Relaxed structures: TaSi5Ge6

Hydrostatic pressure was applied to TaSi5Ge6. The atoms and the lattice relaxed at each pressure.

TaSi5Ge6 (P-4m2), relaxed in PBEsol (Quantum ESPRESSO):
{"group": "P-4m2", "cell": {"a": 3.907, "c": 17.144}, "sites": [["Ge", "2g", 0, 0.5, 0.0808], ["Ge", "2g", 0, 0.5, 0.4057], ["Ge", "2g", 0, 0.5, 0.7576], ["Si", "1b", 0.5, 0.5, 0], ["Si", "2e", 0, 0, 0.1616], ["Si", "2f", 0.5, 0.5, 0.3237], ["Ta", "1d", 0, 0, 0.5]]}

TaSi5Ge6 (P-4m2), at 2 GPa, relaxed in PBEsol (Quantum ESPRESSO):
{"group": "P-4m2", "cell": {"a": 3.873, "c": 17.041}, "sites": [["Ge", "2g", 0, 0.5, 0.0808], ["Ge", "2g", 0, 0.5, 0.4052], ["Ge", "2g", 0, 0.5, 0.7577], ["Si", "1b", 0.5, 0.5, 0], ["Si", "2e", 0, 0, 0.1615], ["Si", "2f", 0.5, 0.5, 0.3234], ["Ta", "1d", 0, 0, 0.5]]}

TaSi5Ge6 (P-4m2), at 4 GPa, relaxed in PBEsol (Quantum ESPRESSO):
{"group": "P-4m2", "cell": {"a": 3.842, "c": 16.95}, "sites": [["Ge", "2g", 0, 0.5, 0.0807], ["Ge", "2g", 0, 0.5, 0.4048], ["Ge", "2g", 0, 0.5, 0.7579], ["Si", "1b", 0.5, 0.5, 0], ["Si", "2e", 0, 0, 0.1613], ["Si", "2f", 0.5, 0.5, 0.3232], ["Ta", "1d", 0, 0, 0.5]]}

TaSi5Ge6 (P-4m2), at 6 GPa, relaxed in PBEsol (Quantum ESPRESSO):
{"group": "P-4m2", "cell": {"a": 3.813, "c": 16.87}, "sites": [["Ge", "2g", 0, 0.5, 0.0806], ["Ge", "2g", 0, 0.5, 0.4044], ["Ge", "2g", 0, 0.5, 0.758], ["Si", "1b", 0.5, 0.5, 0], ["Si", "2e", 0, 0, 0.1612], ["Si", "2f", 0.5, 0.5, 0.323], ["Ta", "1d", 0, 0, 0.5]]}
